Crystal record: CaRhBr6 (R-3)

This crystal was built from CaRhF6 (R-3) by replacing F by Br.

The geometry is from r2SCAN (VASP, 520 eV cutoff) under symmetry constraints. Values from PBEsol (Quantum ESPRESSO) and the machine-learned potential SevenNet-l3i5 follow a separate relaxation.

Computing times, on virtual CPUs of a shared Intel Xeon server
Method | k-points | One run
r2SCAN (VASP) | 7×7×7 | not given
r2SCAN (GPAW) | 7×7×7 | 6.3 min on 8 CPUs
PBEsol (Quantum ESPRESSO) | 7×7×7 | not given
SevenNet-l3i5 | n/a | under 1 s on 1 CPU
PBEsol+DMFT (w2dynamics) | 6×6×6 | not given
One run is the wall time to compute the 8-atom cell from scratch, at fixed geometry with those k-points, plus any analysis of its bands, orbitals and charges, which differs between methods. DMFT's k-points and times are for primitive cells, which can have fewer atoms, and one run covers its bands and all the iterations of its loop.

The formation energy's elemental references include the Br2 molecule. The density of states is a broadened average over interpolated bands, and can be 20% or more from the value at the Fermi level itself.

The crystal is trigonal (R-3). Its primitive cell in extended XYZ format, in Å:
8
Lattice="3.3168 1.9149 5.9664 -3.3168 1.9149 5.9664 0 -3.8299 5.9664" pbc="T T T"
Br 2.045 0.194 10.346
Br -2.045 -0.194 7.553
Br -0.854 -1.868 10.346
Br 0.854 1.868 7.553
Br -1.191 1.673 10.346
Br 1.191 -1.673 7.553
Ca 0 0 0
Rh 0 0 8.95

Method | Formation energy (eV/atom) | Volume per atom (Å³) | Bulk modulus (GPa) | Density of states at E_F (states/eV per atom)
r2SCAN | −1.160 | 28.42 | n/a | 0.79
PBEsol | −1.046 | 27.02 | n/a | 0.72
SevenNet-l3i5 | −0.981 | 29.92 | 22 | n/a

It has no band gap in r2SCAN, and the states at the Fermi level are mainly Br p and Rh d. The hybrid HSE06 in the program VASP has no result, as it failed a test of convergence. Dynamical mean-field theory (PBEsol+DMFT in w2dynamics; U = 4.5 eV and J = 0.67 eV on Rh d; a static U of 3 eV on Br p) describes the paramagnet at 600 K. Such results depend on U and J, and some true Mott insulators stay metals. The paramagnet is a Fermi liquid. It has a mass enhancement of 1.1 and no large unscreened d moment.

At 0 K, SevenNet-l3i5 finds no imaginary vibration in a supercell of 64 atoms.